Relaxed structures: Ni2GeSi

In Ni2GeSi, every Ni atom was replaced by Pd or Pt. Each began in the structure of Ni2GeSi, and the atoms and the lattice relaxed within its symmetry.

Pt2GeSi (P21), held on the lattice of Ni2GeSi, relaxed in LDA (VASP):
{"group": "P2_1", "cell": {"a": 4.545, "b": 4.492, "c": 4.565, "beta": 91.24}, "sites": [["Ge", "2a", 0.1463, 0.6559, 0.5784], ["Pt", "2a", 0.1784, 0.8355, 0.0604], ["Pt", "2a", 0.3487, 0.1699, 0.5791], ["Si", "2a", 0.3369, 0.3388, 0.0871]]}
